Relaxed structures from a DFT study of S on Se's site in As2Se3 (C2/m)

They can include metastable forms and reference structures, such as a clean host or a free molecule. Learned potentials proposed many of the starting structures, and made any amorphous part.

A periodic cell (As20SSe29), relaxed in r2SCAN+rVV10:
50
Lattice="-0.8078 0 9.4708 6.8407 -9.333 0.0162 6.8407 9.333 0.0162" pbc="T T T"
Se 5.009 -5.597 0.31
Se 5.033 -1.867 0.313
Se 11.847 0 0.326
Se 5.038 1.871 0.304
Se 5.018 5.603 0.308
As 9.532 -3.742 1.312
As 2.711 -1.835 1.303
As 9.522 0.004 1.321
As 2.706 1.833 1.298
As 9.523 3.743 1.317
Se 7.083 -7.471 2.716
Se 7.077 -3.745 2.719
Se 7.068 -0.001 2.723
Se 7.069 3.746 2.717
Se 7.075 7.478 2.722
Se 3.453 -3.724 3.18
Se 10.284 -1.867 3.198
Se 3.451 -0.001 3.208
Se 10.276 1.874 3.193
Se 3.464 3.726 3.185
As 8.063 -5.609 4.075
As 8.052 -1.874 4.077
As 1.21 0.004 4.072
As 8.046 1.873 4.074
As 8.053 5.616 4.072
As 4.823 -5.595 5.41
As 4.813 -1.873 5.424
As 11.683 -0.001 5.438
As 4.818 1.866 5.427
As 4.815 5.596 5.394
Se 9.423 -3.736 6.294
Se 2.577 -1.872 6.285
Se 9.441 0.002 6.288
Se 2.582 1.873 6.291
Se 9.425 3.738 6.3
Se 5.803 -7.458 6.779
Se 5.801 -3.736 6.776
Se 5.777 -0.006 6.803
Se 5.797 3.74 6.768
Se 5.806 7.464 6.771
As 3.334 -3.738 8.168
As 10.181 -1.866 8.189
As 3.346 0 8.201
As 10.177 1.866 8.187
As 3.34 3.73 8.164
Se 7.861 -5.623 9.177
Se 7.856 -1.871 9.18
Se 7.85 1.869 9.18
Se 7.856 5.624 9.176
S 1.179 0.001 9.265

A periodic cell (As20SSe29, charge +2), relaxed in r2SCAN+rVV10:
50
Lattice="-0.8078 0 9.4708 6.8407 -9.333 0.0162 6.8407 9.333 0.0162" pbc="T T T"
S 1.273 -0.009 0.02
Se 12.756 0.001 0.052
Se 5.078 -5.562 0.236
Se 5.077 5.562 0.232
Se 4.983 -1.852 0.353
Se 4.979 1.852 0.359
As 9.306 0.004 1.11
As 9.495 -3.658 1.23
As 9.495 3.66 1.231
As 2.427 -1.883 1.499
As 2.444 1.885 1.499
Se 7.346 -0.001 2.558
Se 7.179 -3.698 2.752
Se 7.18 3.699 2.756
Se 7.116 -7.401 2.92
Se 7.116 7.4 2.917
Se 3.483 -3.68 3.224
Se 3.414 0.001 3.208
Se 3.484 3.678 3.215
Se 10.411 -1.897 3.266
Se 10.408 1.896 3.265
As 8.208 -1.901 4.131
As 8.205 1.898 4.132
As 8.119 -5.542 4.209
As 8.118 5.542 4.214
As 1.363 0.008 4.396
As 11.502 -0.002 5.118
As 4.717 -5.508 5.237
As 4.718 5.511 5.244
As 4.695 -1.913 5.382
As 4.695 1.913 5.381
Se 2.474 -1.883 6.241
Se 2.47 1.884 6.234
Se 9.41 -3.651 6.33
Se 9.447 -0.001 6.265
Se 9.412 3.652 6.328
Se 5.715 -7.396 6.612
Se 5.715 7.396 6.611
Se 5.708 -3.693 6.72
Se 5.706 3.692 6.724
Se 5.534 0.003 6.967
As 10.482 -1.916 8.01
As 10.489 1.921 8.01
As 3.345 -3.679 8.281
As 3.478 -0.006 8.275
As 3.343 3.679 8.283
Se 7.773 -1.875 9.157
Se 7.766 1.879 9.163
Se 7.795 -5.563 9.263
Se 7.794 5.564 9.261

A periodic cell (As20SSe29, charge -2), relaxed in r2SCAN+rVV10:
50
Lattice="-0.8078 0 9.4708 6.8407 -9.333 0.0162 6.8407 9.333 0.0162" pbc="T T T"
Se 5.046 -5.604 0.225
Se 5.084 -1.866 0.222
Se 11.898 0.004 0.243
Se 5.087 1.872 0.22
Se 5.053 5.607 0.226
As 9.49 -3.745 1.337
As 2.681 -1.815 1.317
As 9.479 -0.001 1.345
As 2.681 1.813 1.317
As 9.487 3.746 1.346
Se 7.104 -7.479 2.84
Se 7.099 -3.755 2.839
Se 7.087 0 2.838
Se 7.089 3.753 2.836
Se 7.1 7.48 2.841
Se 3.502 -3.722 3.214
Se 10.297 -1.866 3.216
Se 3.495 0.001 3.225
Se 10.294 1.867 3.209
Se 3.503 3.721 3.214
As 8.107 -5.62 4.191
As 8.071 -1.874 4.196
As 1.243 -0.001 4.191
As 8.066 1.873 4.194
As 8.104 5.617 4.186
As 4.769 -5.601 5.293
As 4.795 -1.873 5.304
As 11.644 0.006 5.329
As 4.794 1.878 5.302
As 4.767 5.6 5.285
Se 9.385 -3.729 6.279
Se 2.556 -1.862 6.269
Se 9.392 -0.001 6.27
Se 2.556 1.863 6.272
Se 9.382 3.736 6.28
Se 5.775 3.747 6.649
Se 5.785 -7.469 6.668
Se 5.774 -3.746 6.651
Se 5.775 0.001 6.666
Se 5.773 7.474 6.663
As 3.364 -3.73 8.148
As 3.369 3.731 8.144
As 10.211 -1.855 8.179
As 3.412 0.003 8.159
As 10.213 1.857 8.168
Se 7.819 -5.629 9.251
Se 7.807 -1.882 9.263
S 1.136 0 9.342
Se 7.813 1.877 9.266
Se 7.816 5.629 9.25

A periodic cell (As20SSe29), relaxed in r2SCAN+rVV10:
50
Lattice="-0.8078 0 9.4708 6.8407 -9.333 0.0162 6.8407 9.333 0.0162" pbc="T T T"
Se 5.029 -5.583 0.32
Se 5.019 -1.851 0.321
Se 11.886 0 0.309
Se 5.016 1.855 0.315
Se 5.035 5.586 0.307
As 9.547 -3.741 1.327
As 2.679 -1.841 1.34
As 9.548 0 1.33
As 2.675 1.844 1.326
As 9.534 3.737 1.334
Se 7.061 -7.444 2.705
Se 7.096 -3.722 2.718
Se 7.116 -0.003 2.719
Se 7.089 3.72 2.729
Se 7.066 7.445 2.703
Se 3.443 -3.721 3.207
Se 10.31 -1.872 3.223
S 3.267 0.002 3.175
Se 10.308 1.875 3.227
Se 3.445 3.724 3.202
As 1.217 0.003 4.038
As 8.047 -5.598 4.085
As 8.072 -1.87 4.093
As 8.074 1.86 4.098
As 8.048 5.601 4.087
As 4.818 -5.595 5.407
As 4.813 -1.866 5.42
As 11.662 0.003 5.433
As 4.816 1.862 5.415
As 4.813 5.599 5.391
Se 9.429 -3.741 6.297
Se 2.576 -1.859 6.288
Se 9.433 0.001 6.32
Se 2.581 1.86 6.284
Se 9.432 3.741 6.307
Se 5.795 -7.453 6.776
Se 5.807 -3.696 6.757
Se 5.782 -0.001 6.792
Se 5.804 3.698 6.751
Se 5.8 7.455 6.764
As 3.342 -3.719 8.2
As 10.204 -1.871 8.195
As 3.333 -0.003 8.174
As 10.197 1.877 8.196
As 3.349 3.716 8.182
Se 7.86 -5.615 9.197
Se 7.873 -1.866 9.203
Se 0.997 -0.004 9.186
Se 7.865 1.865 9.206
Se 7.856 5.614 9.2

A periodic cell (As20SSe29, charge +2), relaxed in r2SCAN+rVV10:
50
Lattice="-0.8078 0 9.4708 6.8407 -9.333 0.0162 6.8407 9.333 0.0162" pbc="T T T"
Se 11.841 0.111 0.2
Se 4.948 -5.535 0.27
Se 5.098 1.765 0.324
Se 5.133 5.708 0.32
Se 4.994 -1.898 0.486
As 2.704 1.829 1.167
As 2.592 -1.892 1.294
As 9.488 0.021 1.279
As 9.676 -3.717 1.424
As 9.438 3.736 1.409
Se 7.039 -7.462 2.627
Se 6.88 7.442 2.634
Se 7.167 -3.796 2.717
Se 7.043 3.675 2.727
Se 7.132 -0.014 2.757
Se 3.312 -3.746 3.081
Se 10.306 1.945 3.15
Se 10.347 -1.876 3.284
Se 3.498 3.594 3.284
S 2.987 -0.245 3.904
As 7.928 5.585 4.048
As 8.089 -5.652 4.088
As 8.084 -1.898 4.084
As 0.68 -0.018 4.061
As 8.111 1.847 4.149
As 4.764 5.621 5.343
As 4.783 -5.547 5.407
As 5.349 -1.859 5.42
As 11.615 0.026 5.429
As 4.935 1.876 5.442
Se 2.872 -1.646 5.687
Se 9.358 0.012 6.24
Se 9.378 3.87 6.213
Se 9.416 -3.815 6.359
Se 2.722 1.888 6.427
Se 5.85 3.768 6.748
Se 5.748 7.476 6.731
Se 5.706 -7.404 6.773
Se 6.001 0.007 6.841
Se 5.861 -3.733 6.861
As 10.047 1.856 8.084
As 3.454 3.725 8.105
As 10.234 -1.889 8.234
As 3.446 0.048 8.197
As 3.368 -3.676 8.346
Se 1.064 0.038 8.999
Se 7.945 -5.667 9.236
Se 7.754 1.77 9.19
Se 7.797 5.735 9.191
Se 7.882 -1.981 9.309

A periodic cell (As20SSe29, charge -2), relaxed in r2SCAN+rVV10:
50
Lattice="-0.8078 0 9.4708 6.8407 -9.333 0.0162 6.8407 9.333 0.0162" pbc="T T T"
Se 11.925 0.001 0.228
Se 5.054 -5.508 0.319
Se 5.04 -1.852 0.285
Se 5.038 1.852 0.286
Se 5.054 5.509 0.321
As 9.596 -3.769 1.239
As 9.594 3.768 1.24
As 9.62 -0.001 1.338
As 2.771 -1.68 1.481
As 2.77 1.68 1.481
Se 7.036 -7.458 2.737
Se 7.042 7.457 2.738
Se 7.136 -3.729 2.822
Se 7.225 -0.002 2.752
Se 7.137 3.728 2.822
S 3.48 0.002 2.919
Se 10.441 -1.875 3.208
Se 10.438 1.872 3.214
Se 3.506 -3.659 3.274
Se 3.503 3.655 3.276
As 8.105 -5.613 4.142
As 8.222 -1.871 4.117
As 8.218 1.869 4.117
As 8.11 5.611 4.144
As 0.638 0 4.242
As 11.951 -0.002 5.171
As 4.791 -5.572 5.323
As 4.798 5.569 5.326
As 4.753 -1.852 5.416
As 4.75 1.849 5.417
Se 9.415 -3.721 6.227
Se 9.41 3.721 6.229
Se 2.528 -1.846 6.309
Se 2.526 1.846 6.314
Se 9.218 -0.002 6.52
Se 5.799 -7.472 6.667
Se 5.809 -3.7 6.688
Se 5.81 3.697 6.688
Se 5.805 7.47 6.668
Se 5.717 -0.001 6.816
As 10.157 -1.75 8.033
As 10.154 1.747 8.032
As 3.316 -0.002 8.149
As 3.338 -3.703 8.244
As 3.336 3.699 8.244
Se 7.869 -5.525 9.159
Se 0.993 -0.003 9.227
Se 7.87 5.522 9.162
Se 7.9 -1.875 9.254
Se 7.898 1.872 9.255

A periodic cell (As20SSe29), relaxed in r2SCAN+rVV10:
50
Lattice="-0.8078 0 9.4708 6.8407 -9.333 0.0162 6.8407 9.333 0.0162" pbc="T T T"
Se 5.027 -5.599 0.309
Se 5.03 -1.863 0.302
Se 11.856 0 0.333
Se 5.032 1.861 0.303
Se 5.031 5.599 0.313
As 9.542 -3.733 1.324
As 2.705 -1.874 1.296
As 9.525 -0.001 1.321
As 2.705 1.87 1.298
As 9.539 3.733 1.323
Se 7.088 -7.467 2.706
Se 7.083 -3.743 2.723
Se 7.073 -0.001 2.735
Se 7.082 3.735 2.725
Se 7.085 7.466 2.71
Se 3.455 -3.731 3.199
Se 10.285 -1.869 3.212
Se 3.448 -0.004 3.196
Se 10.286 1.864 3.211
Se 3.457 3.724 3.209
As 8.053 -5.604 4.083
As 8.055 -1.871 4.086
As 1.209 -0.002 4.057
As 8.058 1.871 4.09
As 8.055 5.601 4.083
As 4.834 -5.58 5.423
As 4.811 -1.804 5.426
As 11.67 0 5.433
As 4.807 1.809 5.421
As 4.831 5.578 5.421
Se 9.438 -3.742 6.306
Se 2.569 -1.865 6.292
Se 9.442 -0.001 6.307
Se 2.571 1.863 6.297
Se 9.437 3.738 6.301
S 5.645 0 6.7
Se 5.799 -7.463 6.782
Se 5.798 -3.705 6.782
Se 5.798 3.699 6.776
Se 5.796 7.461 6.784
As 3.354 -3.728 8.174
As 10.189 -1.872 8.194
As 3.33 0.002 8.155
As 10.184 1.867 8.195
As 3.355 3.727 8.175
Se 7.864 -5.608 9.189
Se 7.854 -1.88 9.19
Se 1.027 -0.001 9.163
Se 7.85 1.868 9.186
Se 7.859 5.601 9.19

A periodic cell (As20SSe29, charge +2), relaxed in r2SCAN+rVV10:
50
Lattice="-0.8078 0 9.4708 6.8407 -9.333 0.0162 6.8407 9.333 0.0162" pbc="T T T"
Se 4.966 -5.658 0.346
Se 4.998 5.66 0.325
Se 5.124 -1.941 0.385
Se 11.572 0.009 0.447
Se 5.131 1.937 0.385
As 9.481 -3.693 1.279
As 2.77 -1.921 1.302
As 9.309 0.009 1.292
As 2.779 1.902 1.291
As 9.459 3.703 1.3
Se 7.084 -7.488 2.616
Se 7.078 7.494 2.597
Se 7.095 -3.811 2.844
Se 7.052 3.789 2.854
Se 10.248 -1.842 3.143
Se 3.411 -3.774 3.19
Se 10.211 1.85 3.158
Se 3.41 -0.007 3.29
Se 3.448 3.762 3.262
Se 6.738 -0.021 3.623
As 1.122 -0.006 4.014
As 7.983 -5.698 4.089
As 7.977 5.691 4.064
As 8.255 -2.107 4.386
As 8.217 2.117 4.406
As 4.679 -2.064 5.128
As 4.589 2.095 5.053
As 4.891 -5.669 5.436
As 4.894 5.686 5.435
As 11.715 0.007 5.487
S 6.06 -0.072 5.767
Se 9.44 -0.004 6.241
Se 9.454 -3.772 6.303
Se 9.442 3.781 6.291
Se 2.667 -1.837 6.371
Se 2.634 1.845 6.365
Se 5.796 3.775 6.633
Se 5.816 -3.784 6.681
Se 5.777 -7.483 6.891
Se 5.781 7.504 6.9
As 3.424 -3.694 8.204
As 10.124 -1.904 8.191
As 3.588 -0.001 8.211
As 10.1 1.907 8.2
As 3.438 3.696 8.195
Se 1.324 0.013 9.05
Se 7.763 -1.953 9.137
Se 7.748 1.922 9.118
Se 7.917 -5.656 9.168
Se 7.904 5.66 9.162

A periodic cell (As20SSe29, charge -2), relaxed in r2SCAN+rVV10:
50
Lattice="-0.8078 0 9.4708 6.8407 -9.333 0.0162 6.8407 9.333 0.0162" pbc="T T T"
Se 5.077 -5.611 0.222
Se 5.093 -1.874 0.217
Se 11.891 0.001 0.237
Se 5.091 1.878 0.216
Se 5.077 5.615 0.222
As 9.512 -3.727 1.341
As 2.69 -1.878 1.32
As 9.485 0 1.327
As 2.689 1.879 1.321
As 9.513 3.728 1.342
Se 7.107 -7.469 2.812
Se 7.114 -3.738 2.841
Se 7.114 3.738 2.841
Se 7.108 7.469 2.811
Se 7.104 0.001 2.863
Se 3.505 -3.731 3.214
Se 10.326 -1.863 3.222
Se 3.507 0 3.237
Se 10.328 1.863 3.222
Se 3.504 3.733 3.212
As 8.097 -5.596 4.184
As 8.112 -1.866 4.211
As 1.238 0.001 4.15
As 8.114 1.867 4.212
As 8.097 5.595 4.183
As 4.818 -5.572 5.307
As 4.781 -1.795 5.284
As 11.646 0.001 5.316
As 4.782 1.795 5.285
As 4.818 5.573 5.308
Se 9.411 -3.74 6.266
Se 2.562 -1.863 6.277
Se 9.397 0.001 6.267
Se 2.561 1.864 6.277
Se 9.412 3.742 6.267
Se 5.795 -3.701 6.648
S 5.659 0.001 6.566
Se 5.796 3.703 6.648
Se 5.789 -7.463 6.655
Se 5.79 7.465 6.655
As 3.419 -3.726 8.141
As 3.377 0 8.126
As 3.419 3.727 8.14
As 10.227 -1.872 8.152
As 10.228 1.872 8.152
Se 1.003 -0.001 9.237
Se 7.847 -5.616 9.27
Se 7.814 -1.875 9.255
Se 7.814 1.874 9.255
Se 7.847 5.613 9.271

A periodic cell (As20SSe29, charge +2), relaxed in r2SCAN+rVV10:
50
Lattice="-0.8078 0 9.4708 6.8407 -9.333 0.0162 6.8407 9.333 0.0162" pbc="T T T"
Se 5.19 -1.812 0.151
Se 5.183 -5.652 0.301
Se 11.949 -0.053 0.313
Se 4.861 1.829 0.445
Se 5.056 5.556 0.365
As 2.847 -1.946 1.001
As 2.53 1.865 1.211
As 9.596 -0.014 1.281
As 9.722 3.716 1.335
As 9.551 -3.671 1.441
Se 7.076 -3.558 2.669
Se 7.134 0.074 2.701
Se 7.181 3.772 2.699
Se 7.387 7.525 2.761
Se 6.854 -7.176 3.041
Se 10.314 -1.899 3.23
Se 3.372 3.724 3.167
Se 3.596 -3.752 3.281
S 2.264 -0.518 3.307
Se 10.332 1.854 3.381
As 8.024 -5.316 4.145
As 8.056 -1.753 4.084
As 8.04 1.914 4.104
As 8.192 5.54 4.117
As 0.854 0.627 4.727
As 4.684 -5.726 5.193
As 4.84 -1.895 5.32
As 4.841 1.811 5.266
As 4.784 5.556 5.41
As 11.613 -0.072 5.477
Se 2.476 1.888 6.135
Se 9.414 -3.753 6.391
Se 2.647 -1.932 6.361
Se 9.402 -0.037 6.392
Se 9.425 3.717 6.395
Se 5.843 -3.7 6.6
Se 5.746 -7.481 6.74
Se 5.792 0.067 6.691
Se 5.752 3.593 6.66
Se 5.777 7.36 6.802
As 3.553 -3.785 8.011
As 3.413 -0.057 8.11
As 10.229 -1.839 8.194
As 10.28 1.865 8.22
As 3.349 3.837 8.312
Se 1.027 -0.132 9.04
Se 8.014 5.514 9.112
Se 7.814 -5.604 9.197
Se 7.888 -1.804 9.237
Se 7.94 1.891 9.267

A periodic cell (As20SSe29, charge +2), relaxed in r2SCAN+rVV10:
50
Lattice="-0.8078 0 9.4708 6.8407 -9.333 0.0162 6.8407 9.333 0.0162" pbc="T T T"
Se 5.061 -5.612 0.203
Se 11.901 0.013 0.223
Se 5.105 -1.985 0.313
Se 5.091 5.691 0.332
Se 4.82 1.842 0.464
As 2.401 1.875 0.848
As 9.623 -3.738 1.223
As 2.798 -1.847 1.224
As 9.528 -0.021 1.434
As 9.533 3.766 1.45
Se 6.628 -7.457 2.614
Se 7.031 -3.81 2.685
Se 7.108 7.595 2.744
Se 7.176 -0.053 2.777
Se 7.193 3.797 2.804
Se 3.51 -3.613 3.201
Se 10.306 -2.019 3.218
Se 10.322 1.857 3.317
S 3.065 0.746 3.352
Se 3.133 3.005 3.38
As 7.556 -5.727 4.034
As 0.833 0.204 4.038
As 8.097 -1.968 4.13
As 8.081 1.874 4.193
As 8.162 5.719 4.176
As 4.725 -5.612 5.377
As 5.006 -1.819 5.444
As 11.565 0.003 5.39
As 5.033 5.548 5.446
As 5.15 1.85 5.585
Se 9.61 -3.91 6.203
Se 2.744 -1.704 6.167
Se 9.339 3.793 6.249
Se 9.351 -0.086 6.266
Se 2.837 1.856 6.43
Se 5.673 -7.471 6.743
Se 5.783 -3.74 6.806
Se 5.802 7.468 6.802
Se 5.994 -0.031 6.937
Se 6.003 3.739 6.92
As 3.425 0.016 8.111
As 3.422 3.722 8.089
As 3.441 -3.732 8.155
As 10.288 -1.868 8.167
As 10.137 1.863 8.227
Se 7.872 -5.522 8.823
Se 1.032 -0.098 8.827
Se 7.883 -1.944 9.304
Se 7.874 5.689 9.344
Se 7.815 1.861 9.391

A periodic cell (As40SSe59), relaxed in r2SCAN+rVV10:
100
Lattice="-13.6814 0 -0.0324 -6.0329 9.333 -9.487 -6.0329 -9.333 -9.487" pbc="T T T"
Se -13.889 0 -18.658
As -16.227 0.003 -17.675
Se -11.852 -1.879 -16.258
Se -18.701 0.001 -16.253
Se -11.853 1.882 -16.259
S -22.426 0 -15.876
Se -15.438 -1.867 -15.813
Se -15.439 1.87 -15.813
As -10.847 -3.729 -14.878
As -17.678 -1.862 -14.894
As -10.784 0.003 -14.912
As -17.678 1.865 -14.894
As -10.848 3.733 -14.878
As -14.103 -3.736 -13.599
As -20.945 -1.859 -13.629
As -14.101 0 -13.606
As -20.947 1.858 -13.628
As -14.103 3.736 -13.598
Se -9.504 -5.596 -12.666
Se -16.339 -3.735 -12.669
Se -9.5 -1.86 -12.671
Se -16.335 0.001 -12.672
Se -9.501 1.86 -12.671
Se -16.34 3.736 -12.668
Se -9.506 5.597 -12.667
Se -19.942 -3.715 -12.279
Se -19.941 3.713 -12.279
Se -13.092 -5.602 -12.232
Se -13.092 -1.866 -12.237
Se -19.941 0 -12.243
Se -13.092 1.865 -12.237
Se -13.092 5.601 -12.231
As -8.714 -7.467 -10.805
As -15.555 -5.615 -10.805
As -8.724 -3.734 -10.799
As -15.556 -1.874 -10.809
As -8.723 -0.003 -10.8
As -15.555 1.869 -10.81
As -8.724 3.728 -10.8
As -15.555 5.609 -10.804
As -8.714 7.46 -10.806
Se -11.052 -7.468 -9.824
Se -17.899 -5.613 -9.825
Se -11.059 -3.733 -9.826
Se -17.894 -1.874 -9.836
Se -11.063 0 -9.821
Se -17.894 1.876 -9.835
Se -11.058 3.734 -9.824
Se -17.898 5.613 -9.825
Se -11.052 7.468 -9.824
Se -14.693 -7.478 -9.174
Se -7.85 -5.593 -9.174
Se -14.689 -3.739 -9.176
Se -7.852 -1.865 -9.169
Se -14.691 0.001 -9.177
Se -7.853 1.867 -9.169
Se -14.689 3.741 -9.176
Se -7.851 5.593 -9.175
Se -14.693 7.481 -9.173
As -17.05 -7.475 -8.2
As -10.189 -5.596 -8.193
As -17.026 -3.734 -8.201
As -10.189 -1.861 -8.192
As -17.028 0.004 -8.209
As -10.19 1.869 -8.193
As -17.026 3.743 -8.2
As -10.189 5.604 -8.192
As -17.049 7.483 -8.197
Se -12.654 -5.599 -6.773
Se -5.814 -3.724 -6.755
Se -12.654 -1.865 -6.77
Se -5.816 0.002 -6.752
Se -12.654 1.868 -6.769
Se -5.814 3.727 -6.753
Se -12.654 5.602 -6.773
Se -16.253 -5.609 -6.335
Se -9.409 -3.732 -6.326
Se -16.252 -1.864 -6.34
Se -9.412 0 -6.328
Se -16.251 1.865 -6.339
Se -9.409 3.733 -6.326
Se -16.251 5.612 -6.334
As -11.646 -3.732 -5.401
As -4.81 -1.863 -5.381
As -11.649 0.002 -5.398
As -4.809 1.867 -5.381
As -11.646 3.736 -5.401
As -14.924 -3.735 -4.149
As -8.072 -1.867 -4.11
As -14.912 -0.001 -4.133
As -8.072 1.865 -4.111
As -14.922 3.731 -4.148
Se -10.31 -1.869 -3.19
Se -3.468 0 -3.175
Se -10.309 1.87 -3.191
Se -13.898 -1.875 -2.776
Se -13.897 1.873 -2.775
Se -7.061 -0.001 -2.741
As -9.521 -0.002 -1.317
Se -11.874 0 -0.35

A periodic cell (As40SSe59, charge -2), relaxed in r2SCAN+rVV10:
100
Lattice="-13.6814 0 -0.0324 -6.0329 9.333 -9.487 -6.0329 -9.333 -9.487" pbc="T T T"
Se -13.867 0 -18.682
As -16.237 0.001 -17.695
Se -18.658 0.001 -16.302
Se -11.849 -1.862 -16.225
Se -11.851 1.863 -16.228
S -22.216 0.002 -16.114
Se -15.43 -1.847 -15.862
Se -15.435 1.851 -15.857
As -17.655 -1.864 -14.903
As -17.663 1.866 -14.907
As -10.802 -3.711 -14.821
As -10.812 3.714 -14.825
As -11.285 0 -14.692
As -13.653 0.001 -13.796
As -14.125 -3.727 -13.665
As -14.134 3.727 -13.667
As -20.956 -1.854 -13.604
As -20.965 1.855 -13.609
Se -16.359 -3.693 -12.762
Se -16.364 3.693 -12.755
Se -9.498 -5.582 -12.67
Se -9.505 5.581 -12.666
Se -9.506 -1.846 -12.625
Se -9.512 1.846 -12.621
Se -16.495 -0.001 -12.525
Se -13.109 -5.582 -12.298
Se -19.935 -3.698 -12.292
Se -13.088 -1.868 -12.263
Se -13.089 1.868 -12.264
Se -19.942 3.696 -12.297
Se -13.116 5.583 -12.297
Se -19.986 0.002 -12.163
As -15.647 -1.745 -10.973
As -15.645 1.745 -10.969
As -8.694 -7.473 -10.81
As -8.732 -3.714 -10.79
As -8.7 0 -10.8
As -8.734 3.71 -10.79
As -15.572 5.578 -10.751
As -8.696 7.467 -10.813
As -15.571 -5.583 -10.747
Se -11.043 -7.456 -9.858
Se -11.044 7.461 -9.855
Se -17.897 -5.529 -9.841
Se -11.057 -3.735 -9.843
Se -11.087 0 -9.794
Se -11.058 3.737 -9.842
Se -17.899 5.529 -9.84
Se -17.917 -1.866 -9.747
Se -17.917 1.867 -9.741
Se -14.651 -7.482 -9.266
Se -14.695 0 -9.257
Se -14.65 7.484 -9.271
Se -7.844 -5.594 -9.161
Se -14.68 -3.805 -9.191
Se -14.678 3.806 -9.191
Se -7.843 5.596 -9.161
Se -7.861 -1.871 -9.139
Se -7.861 1.87 -9.141
As -17.009 -3.77 -8.276
As -17.008 3.776 -8.272
As -10.171 -5.612 -8.205
As -10.21 -1.848 -8.195
As -16.992 0.003 -8.188
As -10.211 1.855 -8.192
As -10.169 5.619 -8.204
As -16.919 -7.639 -8.046
As -16.919 7.642 -8.047
Se -12.653 -5.613 -6.759
Se -12.646 5.617 -6.754
Se -5.781 -3.756 -6.705
Se -12.651 -1.87 -6.731
Se -5.771 0.002 -6.705
Se -12.648 1.877 -6.729
Se -5.773 3.759 -6.704
Se -9.409 0.002 -6.361
Se -9.409 -3.746 -6.325
Se -16.2 -1.876 -6.268
Se -16.196 1.874 -6.27
Se -9.401 3.749 -6.33
Se -16.21 5.674 -6.253
Se -16.217 -5.673 -6.248
As -11.637 -3.741 -5.372
As -11.626 3.745 -5.368
As -4.763 -1.883 -5.345
As -11.618 0.003 -5.345
As -4.759 1.885 -5.345
As -14.937 -3.747 -4.191
As -8.1 -1.882 -4.161
As -14.945 -0.002 -4.209
As -8.097 1.883 -4.161
As -14.928 3.744 -4.187
Se -10.341 -1.871 -3.258
Se -10.338 1.873 -3.262
Se -3.467 -0.001 -3.155
Se -13.914 -1.885 -2.821
Se -7.087 0 -2.801
Se -13.91 1.878 -2.82
As -9.541 -0.003 -1.361
Se -11.852 0 -0.308

A periodic cell (As20SSe29, charge -2), relaxed in r2SCAN+rVV10:
50
Lattice="-0.8078 0 9.4708 6.8407 -9.333 0.0162 6.8407 9.333 0.0162" pbc="T T T"
Se 5.125 1.91 0.18
Se 5.012 5.554 0.224
Se 11.94 0.027 0.326
Se 4.957 -5.571 0.425
Se 4.857 -1.795 0.47
As 2.77 1.993 1.174
As 9.55 -3.757 1.27
As 9.434 3.812 1.304
As 9.62 0.002 1.38
As 2.17 -1.67 1.644
Se 6.685 7.158 2.551
Se 7.207 -0.025 2.709
Se 6.991 3.528 2.719
Se 7.346 -7.585 2.795
Se 7.127 -3.782 2.76
Se 3.566 3.778 3.112
Se 10.33 -1.874 3.224
Se 10.345 1.895 3.205
Se 3.129 -3.624 3.254
S 4.074 0.277 3.419
As 1.89 -0.125 3.767
As 7.675 5.517 3.996
As 8.229 -5.685 4.134
As 8.095 -1.932 4.081
As 8.143 1.814 4.13
As 4.792 1.591 5.209
As 11.714 0.065 5.387
As 4.906 -5.561 5.483
As 4.854 -1.998 5.5
As 4.978 5.64 5.489
Se 2.616 1.822 6.127
Se 9.513 -3.688 6.237
Se 9.486 0.035 6.297
Se 9.501 3.769 6.308
Se 2.591 -1.912 6.376
Se 5.823 -0.151 6.721
Se 5.863 -7.419 6.779
Se 5.859 7.598 6.754
Se 5.884 -3.77 6.906
Se 5.869 3.947 6.953
As 3.55 3.709 7.974
As 10.23 -1.834 8.205
As 10.177 1.929 8.214
As 3.27 -3.629 8.344
As 3.299 -0.117 8.292
Se 0.942 0.095 9.143
Se 7.853 -5.628 9.219
Se 7.895 -1.825 9.167
Se 7.876 1.841 9.184
Se 7.785 5.557 9.161

A periodic cell (As20SSe29, charge +2), relaxed in HSE06:
50
Lattice="-0.8078 0 9.4708 6.8407 -9.333 0.0162 6.8407 9.333 0.0162" pbc="T T T"
Se 11.825 0.103 0.167
Se 4.919 -5.537 0.251
Se 5.089 1.76 0.292
Se 5.123 5.732 0.308
Se 4.971 -1.926 0.46
As 2.737 1.846 1.161
As 2.616 -1.892 1.289
As 9.504 0.028 1.259
As 9.698 -3.699 1.435
As 9.464 3.714 1.434
Se 7.073 -7.467 2.642
Se 7.195 -3.795 2.72
Se 6.906 7.424 2.677
Se 7.165 -0.011 2.766
Se 7.069 3.683 2.757
Se 3.31 -3.758 3.065
Se 10.304 1.955 3.145
Se 10.339 -1.89 3.301
Se 3.499 3.611 3.286
S 2.994 -0.233 3.919
As 8.104 -5.654 4.081
As 8.087 -1.898 4.078
As 0.706 -0.023 4.069
As 8.123 1.852 4.147
As 7.953 5.579 4.068
As 4.752 5.612 5.342
As 4.767 -5.547 5.411
As 5.319 -1.851 5.408
As 11.616 0.028 5.435
As 4.912 1.877 5.425
Se 2.868 -1.65 5.662
Se 9.369 0.021 6.225
Se 9.375 3.851 6.21
Se 9.418 -3.826 6.364
Se 2.723 1.892 6.445
Se 5.826 3.756 6.717
Se 5.716 7.471 6.72
Se 5.677 -7.405 6.771
Se 5.82 -3.725 6.841
Se 5.976 0.026 6.8
As 10.023 1.838 8.074
As 3.427 3.75 8.08
As 3.431 0.056 8.208
As 10.22 -1.896 8.252
As 3.328 -3.688 8.355
Se 1.09 0.065 9.034
Se 7.761 1.741 9.2
Se 7.806 5.744 9.23
Se 7.972 -5.662 9.251
Se 7.9 -1.972 9.339
